Relaxed structures: Ta5Cr

Films of Ta5Cr were cut with (100) or (110) faces. Each has the bulk's composition, and bare surfaces. Indices refer to the conventional cell of the ordered crystal (C2/m). On the cubic axes of the simpler crystal in which Cr and Ta aren't told apart, (100) is of the type {100} and (110) is of the type {310}. The in-plane lattice was held at the bulk's, and all atoms relaxed.

Ta5Cr (C2/m), relaxed in PBEsol (VASP):
{"group": "C2/m", "cell": {"a": 10.197, "b": 3.19, "c": 6.46, "beta": 108.22}, "sites": [["Cr", "2c", 0, 0, 0.5], ["Ta", "2a", 0, 0, 0], ["Ta", "4i", 0.1575, 0.5, 0.3408], ["Ta", "4i", 0.1629, 0.5, 0.8205]]}

The (100) surface of Ta5Cr (C2/m), 9.7 Å film, relaxed in r2SCAN (VASP):
12
Lattice="3.1986 0 0 0 6.5358 0 0 0 21.0077" pbc="T T F"
Ta 0 0.296 6.644
Ta 0 3.131 6.635
Ta 1.599 4.955 7.972
Cr 1.599 1.702 8.09
Ta 0 0.077 9.601
Ta 0 3.276 9.636
Ta 1.599 1.621 11.407
Ta 1.599 4.958 11.372
Cr 0 6.532 12.918
Ta 0 3.279 13.036
Ta 1.599 1.403 14.364
Ta 1.599 5.104 14.372

The (100) surface of Ta5Cr (C2/m), 9.7 Å film, relaxed in PBEsol (VASP):
12
Lattice="3.1902 0 0 0 6.4597 0 0 0 21.0077" pbc="T T F"
Ta 0 0.286 6.661
Ta 0 3.075 6.657
Ta 1.595 4.894 7.997
Cr 1.595 1.675 8.122
Ta 0 0.07 9.617
Ta 0 3.241 9.644
Ta 1.595 1.609 11.39
Ta 1.595 4.898 11.364
Cr 0 0.004 12.886
Ta 0 3.244 13.011
Ta 1.595 1.392 14.346
Ta 1.595 5.063 14.351

The (110) surface of Ta5Cr (C2/m), 9.1 Å film, relaxed in r2SCAN (VASP):
18
Lattice="6.5358 0.0009 0 -1.6118 5.1434 0 0 0 21.123" pbc="T T F"
Ta 1.742 0.932 6.649
Ta 4.805 0.969 6.728
Ta 4.94 4.133 7.442
Cr 1.634 4.375 7.626
Ta 0.077 2.088 8.507
Ta 3.193 2.201 8.564
Ta 4.835 0.007 9.535
Ta 0.103 5.097 9.495
Cr 1.656 3.142 10.561
Ta 4.924 3.143 10.561
Ta 0.089 1.134 11.588
Ta 3.209 1.187 11.628
Ta 0.119 4.083 12.559
Ta 3.234 4.197 12.616
Cr 1.678 1.91 13.497
Ta 4.907 2.152 13.681
Ta 0.118 0.172 14.395
Ta 3.182 0.209 14.474

The (110) surface of Ta5Cr (C2/m), 9.1 Å film, relaxed in PBEsol (VASP):
18
Lattice="6.4597 -0.0005 0 -1.5941 5.0988 0 0 0 21.123" pbc="T T F"
Ta 1.728 0.947 6.658
Ta 4.754 0.975 6.728
Ta 4.887 4.113 7.457
Cr 1.621 4.335 7.65
Ta 0.076 2.084 8.516
Ta 3.169 2.186 8.568
Ta 4.791 0.019 9.536
Ta 0.092 5.074 9.503
Cr 1.636 3.114 10.561
Ta 4.866 3.114 10.561
Ta 0.074 1.111 11.587
Ta 3.18 1.155 11.62
Ta 0.103 4.043 12.555
Ta 3.196 4.145 12.607
Cr 1.651 1.894 13.473
Ta 4.845 2.115 13.666
Ta 0.112 0.155 14.395
Ta 3.138 0.183 14.465
